Relaxed structures: InBP2

Films of InBP2 with (11-20) faces were cut to different thicknesses. Each has the bulk's composition, and bare surfaces. Indices refer to the conventional cell of the ordered crystal (R3m). The in-plane lattice was held at the bulk's, and all atoms relaxed.

InBP2 (R3m), relaxed in LDA (Quantum ESPRESSO):
{"group": "R3m", "cell": {"a": 3.598, "c": 18.661}, "sites": [["B", "3a", 0, 0, 0.5024], ["In", "3a", 0, 0, 0.0043], ["P", "3a", 0, 0, 0.1379], ["P", "3a", 0, 0, 0.6054]]}

The (11-20) surface of InBP2 (R3m), 3.6 Å film, relaxed in LDA (Quantum ESPRESSO):
8
Lattice="6.5578 0.0016 0 -1.975 5.9098 0 0 0 14.8024" pbc="T T F"
P -0.446 5.306 6.07
P 3.269 1.892 6.828
In 5.432 3.153 7.088
B 1.069 5.904 7.063
In 6.42 0.198 7.715
B 2.056 2.949 7.74
P 2.282 4.847 7.974
P 0.541 2.351 8.733

The (11-20) surface of InBP2 (R3m), 5.4 Å film, relaxed in LDA (Quantum ESPRESSO):
12
Lattice="6.5578 0.0016 0 -1.975 5.9098 0 0 0 16.6047" pbc="T T F"
P -0.535 5.579 6.155
In -1.003 3.186 6.484
P 3.406 1.9 7.191
B 2.892 0.009 7.348
P 0.353 2.208 8.302
B 2.115 2.895 8.302
P 2.198 4.846 8.302
In 4.616 5.647 8.302
B 2.892 0.009 9.257
P 3.406 1.9 9.414
In -1.003 3.186 10.12
P -0.535 5.579 10.45

The (11-20) surface of InBP2 (R3m), 7.2 Å film, relaxed in LDA (Quantum ESPRESSO):
16
Lattice="6.5578 0.0016 0 -1.975 5.9098 0 0 0 18.4071" pbc="T T F"
P -0.426 5.463 5.962
In 5.402 3.154 6.675
P 3.12 1.988 6.786
B 3.039 0.032 7.045
In 4.601 5.817 8.026
P 2.175 4.984 8.322
P 0.425 2.296 8.363
B 2.286 2.868 8.406
P -0.563 5.251 10.044
B 1.299 5.823 10.001
P 3.163 2.029 10.085
In 5.589 2.862 10.381
B 2.051 2.987 11.362
P 2.132 4.943 11.621
In 6.39 0.199 11.732
P 0.562 2.508 12.445
